Relaxed structures: Al3BP3As

In Al3BP3As, one P atom in 12 (next to 2 Al and 2 B) was replaced by Si or Sn. All runs used one cell of 32 atoms, in which the atoms and the lattice relaxed.

Al3BP3As (Pmm2), relaxed in HSE06:
{"group": "Pmm2", "cell": {"a": 3.698, "b": 7.511, "c": 5.34}, "sites": [["Al", "1a", 0, 0, 0.9891], ["Al", "2h", 0.5, 0.2759, 0.502], ["As", "1c", 0.5, 0, 0.2744], ["B", "1b", 0, 0.5, 0.9928], ["P", "1d", 0.5, 0.5, 0.1944], ["P", "2g", 0, 0.2832, 0.7726]]}

Si substituting for P (next to 2 Al and 2 B) in Al3BP3As (Pmm2), 1 in 12, spin-polarized, relaxed in HSE06:
{"group": "Fmm2", "cell": {"a": 14.846, "b": 14.874, "c": 10.806}, "sites": [["Al", "8c", 0, 0.1072, 0.6132], ["Al", "8c", 0, 0.1144, 0.1244], ["Al", "16e", 0.1254, 0.2484, 0.8796], ["Al", "16e", 0.2486, 0.112, 0.6251], ["As", "8b", 0.25, 0.25, 0.2389], ["As", "8c", 0, 0.2441, 0.7385], ["B", "8d", 0.1261, 0, 0.3752], ["B", "8d", 0.1276, 0, 0.8823], ["P", "4a", 0, 0, 0.2765], ["P", "8d", 0.2493, 0, 0.7791], ["P", "16e", 0.1263, 0.1087, 0.4851], ["P", "16e", 0.1264, 0.1089, 0.9927], ["Si", "4a", 0, 0, 0.7904]]}

Si substituting for P (next to 2 Al and 2 B) in Al3BP3As (Pmm2), 1 in 12, spin-polarized, relaxed in PBEsol:
{"group": "Fmm2", "cell": {"a": 14.731, "b": 14.901, "c": 10.801}, "sites": [["Al", "8c", 0, 0.1072, 0.6176], ["Al", "8c", 0, 0.1124, 0.1239], ["Al", "16e", 0.1252, 0.2488, 0.8809], ["Al", "16e", 0.2485, 0.1113, 0.6253], ["As", "8b", 0.25, 0.25, 0.2376], ["As", "8c", 0, 0.2465, 0.7368], ["B", "8d", 0.1255, 0, 0.3754], ["B", "8d", 0.1281, 0, 0.8806], ["P", "4a", 0, 0, 0.278], ["P", "8d", 0.2499, 0, 0.78], ["P", "16e", 0.1258, 0.1084, 0.4851], ["P", "16e", 0.1264, 0.1082, 0.9911], ["Si", "4a", 0, 0, 0.7886]]}

Si substituting for P (next to 2 Al and 2 B) in Al3BP3As (Pmm2), 1 in 12, spin-polarized, relaxed in r2SCAN:
{"group": "Fmm2", "cell": {"a": 14.882, "b": 14.898, "c": 10.81}, "sites": [["Al", "8c", 0, 0.108, 0.6135], ["Al", "8c", 0, 0.1147, 0.1243], ["Al", "16e", 0.1254, 0.2485, 0.8793], ["Al", "16e", 0.2487, 0.1124, 0.6251], ["As", "8b", 0.25, 0.25, 0.2392], ["As", "8c", 0, 0.2444, 0.7389], ["B", "8d", 0.1263, 0, 0.3757], ["B", "8d", 0.127, 0, 0.8823], ["P", "4a", 0, 0, 0.2757], ["P", "8d", 0.2492, 0, 0.7783], ["P", "16e", 0.1263, 0.1094, 0.9928], ["P", "16e", 0.1263, 0.1092, 0.4855], ["Si", "4a", 0, 0, 0.7892]]}

Sn substituting for P (next to 2 Al and 2 B) in Al3BP3As (Pmm2), 1 in 12, spin-polarized, relaxed in HSE06:
{"group": "Fmm2", "cell": {"a": 14.914, "b": 14.972, "c": 10.88}, "sites": [["Al", "8d", 0.1131, 0, 0.626], ["Al", "8d", 0.1144, 0, 0.1468], ["Al", "16e", 0.1126, 0.2475, 0.1229], ["Al", "16e", 0.2478, 0.1261, 0.8715], ["As", "8b", 0.25, 0.25, 0.0102], ["As", "8d", 0.2457, 0, 0.0115], ["B", "8c", 0, 0.1248, 0.3759], ["B", "8c", 0, 0.1379, 0.861], ["P", "4a", 0, 0, 0.4732], ["P", "8c", 0, 0.2478, 0.4694], ["P", "16e", 0.1094, 0.1286, 0.7544], ["P", "16e", 0.1096, 0.1278, 0.2671], ["Sn", "4a", 0, 0, 0.9614]]}

Sn substituting for P (next to 2 Al and 2 B) in Al3BP3As (Pmm2), 1 in 12, spin-polarized, relaxed in PBEsol:
{"group": "Fmm2", "cell": {"a": 14.867, "b": 14.929, "c": 10.884}, "sites": [["Al", "8d", 0.1124, 0, 0.6265], ["Al", "8d", 0.1134, 0, 0.1462], ["Al", "16e", 0.1119, 0.2472, 0.1228], ["Al", "16e", 0.2478, 0.1262, 0.871], ["As", "8b", 0.25, 0.25, 0.0109], ["As", "8d", 0.2457, 0, 0.0114], ["B", "8c", 0, 0.1244, 0.3764], ["B", "8c", 0, 0.1385, 0.8615], ["P", "4a", 0, 0, 0.4721], ["P", "8c", 0, 0.2475, 0.4684], ["P", "16e", 0.109, 0.1287, 0.7547], ["P", "16e", 0.1092, 0.1278, 0.2677], ["Sn", "4a", 0, 0, 0.9608]]}

Sn substituting for P (next to 2 Al and 2 B) in Al3BP3As (Pmm2), 1 in 12, spin-polarized, relaxed in r2SCAN:
{"group": "Fmm2", "cell": {"a": 14.94, "b": 15.009, "c": 10.883}, "sites": [["Al", "8d", 0.1134, 0, 0.6259], ["Al", "8d", 0.1153, 0, 0.1467], ["Al", "16e", 0.113, 0.2477, 0.123], ["Al", "16e", 0.2479, 0.1262, 0.8718], ["As", "8b", 0.25, 0.25, 0.01], ["As", "8d", 0.246, 0, 0.0109], ["B", "8c", 0, 0.125, 0.3754], ["B", "8c", 0, 0.1375, 0.861], ["P", "4a", 0, 0, 0.4739], ["P", "8c", 0, 0.248, 0.4702], ["P", "16e", 0.1099, 0.1284, 0.7543], ["P", "16e", 0.1101, 0.1278, 0.2667], ["Sn", "4a", 0, 0, 0.963]]}
